Relaxed structures: Pb2HgS3

Films of Pb2HgS3 were cut with (001), (010) or (100) faces. Each has the bulk's composition, and bare surfaces. Indices refer to the conventional cell of the ordered crystal (C2/m). The in-plane lattice was held at the bulk's, and all atoms relaxed.

The (001) surface of Pb2HgS3 (C2/m), 12.0 Å film, relaxed in HSE06:
18
Lattice="6.9382 -0.0453 0 -2.6032 5.4627 0 0 0 23.6555" pbc="T T F"
Pb 1.546 0.737 6.375
S 0.123 3.41 6.62
Hg 5.16 2.459 7.783
S 3.925 5.222 7.885
S 3.062 1.459 8.521
Pb 1.624 4.126 8.9
Pb 0.685 0.327 10.497
S -0.827 2.958 10.65
Hg 4.211 2.007 11.828
S 2.91 4.738 11.828
S 2.311 1.101 13.005
Pb 0.799 3.733 13.159
Pb 4.196 5.351 14.756
S 5.361 2.555 15.135
S 1.895 4.254 15.771
Hg 3.263 1.555 15.872
S 1.362 0.649 17.036
Pb -0.062 3.322 17.28

The (001) surface of Pb2HgS3 (C2/m), 12.0 Å film, relaxed in PBEsol:
18
Lattice="6.8855 -0.0001 0 -2.5486 5.3482 0 0 0 23.6555" pbc="T T F"
Pb 1.624 0.774 6.525
S 0.181 3.368 6.743
Hg 5.18 2.468 7.949
S 3.917 5.148 7.901
S 3.077 1.466 8.741
Pb 1.659 4.072 9.053
Pb 0.718 0.342 10.475
S -0.761 2.919 10.673
Hg 4.192 1.998 11.828
S 2.918 4.672 11.828
S 2.26 1.077 12.983
Pb 0.782 3.654 13.181
Pb 4.177 5.272 14.602
S 5.308 2.53 14.914
Hg 3.205 1.527 15.707
S 1.92 4.196 15.754
S 1.319 0.628 16.912
Pb -0.124 3.222 17.131

The (001) surface of Pb2HgS3 (C2/m), 12.0 Å film, relaxed in r2SCAN:
18
Lattice="6.9489 -0.0336 0 -2.598 5.4519 0 0 0 23.6555" pbc="T T F"
Pb 1.576 0.751 6.408
S 0.14 3.412 6.654
Hg 5.177 2.467 7.811
S 3.931 5.218 7.869
S 3.077 1.466 8.587
Pb 1.644 4.128 8.951
Pb 0.698 0.332 10.485
S -0.809 2.96 10.662
Hg 4.221 2.012 11.828
S 2.922 4.738 11.828
S 2.302 1.097 12.994
Pb 0.796 3.724 13.17
Pb 4.201 5.347 14.704
S 5.366 2.557 15.069
Hg 3.266 1.556 15.844
S 1.913 4.257 15.787
S 1.354 0.645 17.001
Pb -0.082 3.306 17.248

The (010) surface of Pb2HgS3 (C2/m), 14.8 Å film, relaxed in HSE06:
30
Lattice="12.2078 -0.1777 0 -0.3932 4.2241 0 0 0 24.8486" pbc="T T F"
S 6.104 -0.089 6.298
S 10.278 0.296 6.455
Pb 7.919 1.906 6.496
Hg -0.197 2.112 6.468
Pb 3.896 2.14 6.496
S 1.537 3.75 6.455
Pb 10.221 -0.102 9.343
S 7.82 1.633 9.34
S 3.994 2.413 9.34
Pb 1.593 4.148 9.343
Hg 6.104 -0.089 9.42
S -0.197 2.112 9.53
S 6.104 -0.089 12.424
S 10.219 0.241 12.424
Pb 7.962 1.944 12.424
Hg -0.197 2.112 12.424
Pb 3.853 2.102 12.424
S 1.596 3.805 12.424
S -0.197 2.112 15.318
Hg 6.104 -0.089 15.429
Pb 10.221 -0.102 15.505
S 7.82 1.633 15.509
S 3.994 2.413 15.509
Pb 1.593 4.148 15.505
S 10.278 0.296 18.394
Pb 7.919 1.906 18.353
Hg -0.197 2.112 18.38
Pb 3.896 2.14 18.353
S 1.537 3.75 18.394
S 6.104 -0.089 18.551

The (010) surface of Pb2HgS3 (C2/m), 14.8 Å film, relaxed in PBEsol:
30
Lattice="12.0618 -0.0003 0 -0.3289 4.1092 0 0 0 24.8486" pbc="T T F"
S 10.201 0.364 6.588
Pb 7.885 2.036 6.65
Pb 3.848 2.073 6.65
S 1.532 3.745 6.588
S 6.031 0 6.684
Hg -0.164 2.055 6.672
S 7.754 1.834 9.439
S 3.979 2.275 9.439
Pb 1.991 0.009 9.486
Pb 9.742 4.1 9.486
Hg 6.031 0 9.558
S -0.164 2.055 9.768
S 6.031 0 12.424
S 10.074 0.193 12.424
Pb 3.825 2.036 12.424
Hg -0.164 2.055 12.424
Pb 7.908 2.073 12.424
S 1.659 3.915 12.424
S -0.164 2.055 15.081
Hg 6.031 0 15.291
Pb 1.991 0.009 15.363
S 7.754 1.834 15.409
S 3.979 2.275 15.409
Pb 9.742 4.1 15.363
S 6.031 0 18.165
Pb 7.885 2.036 18.199
Hg -0.164 2.055 18.177
Pb 3.848 2.073 18.199
S 10.201 0.364 18.261
S 1.532 3.745 18.261

The (010) surface of Pb2HgS3 (C2/m), 14.8 Å film, relaxed in r2SCAN:
30
Lattice="12.2136 -0.1301 0 -0.3773 4.2025 0 0 0 24.8486" pbc="T T F"
S 6.107 -0.065 6.375
S 10.298 0.314 6.473
Pb 7.938 1.947 6.517
Hg -0.189 2.101 6.502
Pb 3.899 2.125 6.517
S 1.538 3.758 6.473
Hg 6.107 -0.065 9.443
Pb 10.222 -0.085 9.375
S 7.83 1.689 9.355
S 4.006 2.383 9.355
Pb 1.614 4.157 9.375
S -0.189 2.101 9.589
S 6.107 -0.065 12.424
S 10.218 0.225 12.424
Pb 7.975 1.992 12.424
Hg -0.189 2.101 12.424
Pb 3.861 2.08 12.424
S 1.618 3.847 12.424
S -0.189 2.101 15.26
Hg 6.107 -0.065 15.406
Pb 10.222 -0.085 15.473
S 7.83 1.689 15.493
S 4.006 2.383 15.493
Pb 1.614 4.157 15.473
Pb 7.938 1.947 18.332
Hg -0.189 2.101 18.347
Pb 3.899 2.125 18.332
S 10.298 0.314 18.376
S 1.538 3.758 18.376
S 6.107 -0.065 18.473
